Computed properties of FeCo4 (I4/mmm)

The starting structure is that of Co (Fm-3m), with 1/5 of the Co replaced by Fe in one ordered arrangement.

How was it computed?
Structure relaxed by PBE in the program VASP. Relaxed separately: the machine-learned potential SevenNet-0.

Computing times, on virtual CPUs of a shared server
Method | k-points | One run
PBE (VASP) | 13×13×13 | 3.4 min on 2 CPUs
SevenNet-0 | n/a | under 1 s on 1 CPU
One run is the wall time to compute the 5-atom cell from scratch, at fixed geometry with those k-points, plus any analysis of its bands, orbitals and charges, which differs between methods.

The density of states is a broadened average over interpolated bands, and can be 20% or more from the value at the Fermi level itself. Bulk FeCo4 was computed with parallel spins. At its relaxed geometry under PBE, the lower of two antiparallel starts ends about 40 meV per magnetic atom higher, and no other order was tried.

Where are the atoms?
The crystal is tetragonal (I4/mmm). Its primitive cell in extended XYZ format, in Å:
5
Lattice="0 -2.4941 0 -2.4941 0 0 1.247 -1.247 -8.8934" pbc="T T T"
Fe 0 0 0
Co 0 -2.494 -7.048
Co -1.247 -1.247 -1.846
Co 0 -2.494 -3.553
Co -1.247 -1.247 -5.34

What does the calculation predict?
Property | PBE | SevenNet-0
Formation energy (eV/atom) | 0.019 | 0.018
Spin moment per atom (μB) | 1.82 | n/a
Volume per atom (Å³) | 11.06 | 10.80
Bulk modulus (GPa) | 201 | 165
Density of states at E_F (states/eV per atom) | 0.95 | n/a
Shear modulus (GPa) | 85 | 85
Debye temperature from elasticity (K) | 466 | 462
Highest phonon at Γ (cm⁻¹) | 284 | 313

It has no band gap in PBE, and the states at the Fermi level are mainly Co d. The force field EAM disagrees on the shear modulus, giving 53 GPa.

What is known of its stability?
At 0 K, PBE finds no imaginary vibration at the zone centre.